Relaxed structures: HfSnSi2O8

In HfSnSi2O8, one Sn atom in 4 was replaced by Al, Ti or Sb. All runs used one cell of 48 atoms, in which the atoms and the lattice relaxed.

Al substituting for Sn in HfSnSi2O8 (I-4m2), 1 in 4, spin-polarized, relaxed in PBE (VASP):
{"group": "Fmm2", "cell": {"a": 13.096, "b": 13.129, "c": 12.151}, "sites": [["Al", "4a", 0, 0, 0.0318], ["Hf", "8c", 0, 0.2468, 0.8764], ["Hf", "8d", 0.2476, 0, 0.1251], ["O", "8c", 0, 0.0931, 0.347], ["O", "8c", 0, 0.0982, 0.8246], ["O", "8c", 0, 0.1472, 0.0345], ["O", "8c", 0, 0.1643, 0.5355], ["O", "8d", 0.0918, 0, 0.166], ["O", "8d", 0.0932, 0, 0.6538], ["O", "8d", 0.1448, 0, 0.9689], ["O", "8d", 0.1658, 0, 0.4667], ["O", "16e", 0.092, 0.2425, 0.2174], ["O", "16e", 0.1566, 0.2495, 0.9117], ["O", "16e", 0.2436, 0.0914, 0.7844], ["O", "16e", 0.2495, 0.1567, 0.0907], ["Si", "4a", 0, 0, 0.2572], ["Si", "4a", 0, 0, 0.7452], ["Si", "8b", 0.25, 0.25, 0.0012], ["Si", "8c", 0, 0.2414, 0.1243], ["Si", "8d", 0.2385, 0, 0.8783], ["Sn", "4a", 0, 0, 0.5007], ["Sn", "8b", 0.25, 0.25, 0.2517]]}

Ti substituting for Sn in HfSnSi2O8 (I-4m2), 1 in 4, relaxed in PBE (VASP):
{"group": "I-42m", "cell": {"a": 9.308, "c": 12.065}, "sites": [["Hf", "8i", 0.2486, 0.2486, 0.8755], ["O", "8i", 0.0913, 0.0913, 0.8443], ["O", "8i", 0.093, 0.093, 0.3389], ["O", "8i", 0.1533, 0.1533, 0.035], ["O", "8i", 0.1603, 0.1603, 0.5321], ["O", "16j", 0.0926, 0.4061, 0.9103], ["O", "16j", 0.1578, 0.3408, 0.7172], ["Si", "4c", 0, 0.5, 0], ["Si", "4e", 0, 0, 0.248], ["Si", "8i", 0.2476, 0.2476, 0.1244], ["Sn", "2b", 0, 0, 0.5], ["Sn", "4d", 0, 0.5, 0.25], ["Ti", "2a", 0, 0, 0]]}
